Relaxed structures: RhCu5

In RhCu5, a fraction x of the Rh atoms was replaced by In. Every composition used one cell of 12 atoms with 2 of these sites, and the atoms and the lattice relaxed.

RhCu5 (Pm), relaxed in r2SCAN (VASP):
{"group": "Pm", "cell": {"a": 2.609, "b": 4.207, "c": 6.69, "beta": 101.2}, "sites": [["Cu", "1a", 0.3297, 0, 0.6589], ["Cu", "1a", 0.6685, 0, 0.338], ["Cu", "1b", 0.2162, 0.5, 0.4327], ["Cu", "1b", 0.5506, 0.5, 0.1012], ["Cu", "1b", 0.8811, 0.5, 0.7618], ["Rh", "1a", 0.0003, 0, 0.0004]]}

RhCu5 (Pm), relaxed in PBEsol (Quantum ESPRESSO):
{"group": "Pm", "cell": {"a": 2.59, "b": 4.182, "c": 6.647, "beta": 101.18}, "sites": [["Cu", "1a", 0.3295, 0, 0.6588], ["Cu", "1a", 0.6685, 0, 0.3376], ["Cu", "1b", 0.2165, 0.5, 0.4329], ["Cu", "1b", 0.5508, 0.5, 0.1014], ["Cu", "1b", 0.881, 0.5, 0.7622], ["Rh", "1a", 0.0002, 0, 0]]}

InRhCu10 (Cm), relaxed in PBEsol (Quantum ESPRESSO):
{"group": "Cm", "cell": {"a": 5.2, "b": 8.464, "c": 6.803, "beta": 100.68}, "sites": [["Cu", "2a", 0.1594, 0.5, 0.6629], ["Cu", "2a", 0.1688, 0, 0.6608], ["Cu", "2a", 0.334, 0.5, 0.3511], ["Cu", "2a", 0.3404, 0, 0.3488], ["Cu", "4b", 0.062, 0.2545, 0.2393], ["Cu", "4b", 0.2214, 0.2502, 0.8861], ["Cu", "4b", 0.3915, 0.2507, 0.5631], ["In", "2a", 0.0011, 0, 0.009], ["Rh", "2a", 0.4999, 0, 0.0043]]}

InCu5 (Pm), relaxed in r2SCAN (VASP):
{"group": "Pm", "cell": {"a": 2.779, "b": 4.224, "c": 6.901, "beta": 101.53}, "sites": [["Cu", "1a", 0.3268, 0, 0.6524], ["Cu", "1a", 0.6758, 0, 0.351], ["Cu", "1b", 0.2142, 0.5, 0.431], ["Cu", "1b", 0.5608, 0.5, 0.1206], ["Cu", "1b", 0.8688, 0.5, 0.7404], ["In", "1a", 0.0001, 0, 0.9975]]}

InCu5 (Pm), relaxed in PBEsol (Quantum ESPRESSO):
{"group": "Pm", "cell": {"a": 2.753, "b": 4.196, "c": 6.837, "beta": 101.55}, "sites": [["Cu", "1a", 0.3266, 0, 0.6528], ["Cu", "1a", 0.6754, 0, 0.3496], ["Cu", "1b", 0.2151, 0.5, 0.4313], ["Cu", "1b", 0.5592, 0.5, 0.1187], ["Cu", "1b", 0.8706, 0.5, 0.7433], ["In", "1a", 0.9995, 0, 0.9974]]}
